Relaxed structures: HfSnSSe3

In HfSnSSe3 at 1.5 GPa, every Sn atom was replaced by Ti or Pt. Each began in the structure of HfSnSSe3, and the atoms and the lattice relaxed at 1.5 GPa within its symmetry.

HfPtSSe3 (P3m1), at 1.5 GPa, relaxed in r2SCAN+rVV10:
{"group": "P3m1", "cell": {"a": 3.678, "c": 11.277}, "sites": [["Hf", "1b", "1/3", "2/3", 0.4916], ["Pt", "1b", "1/3", "2/3", 0.0019], ["S", "1a", 0, 0, 0.3684], ["Se", "1a", 0, 0, 0.8852], ["Se", "1c", "2/3", "1/3", 0.1188], ["Se", "1c", "2/3", "1/3", 0.634]]}
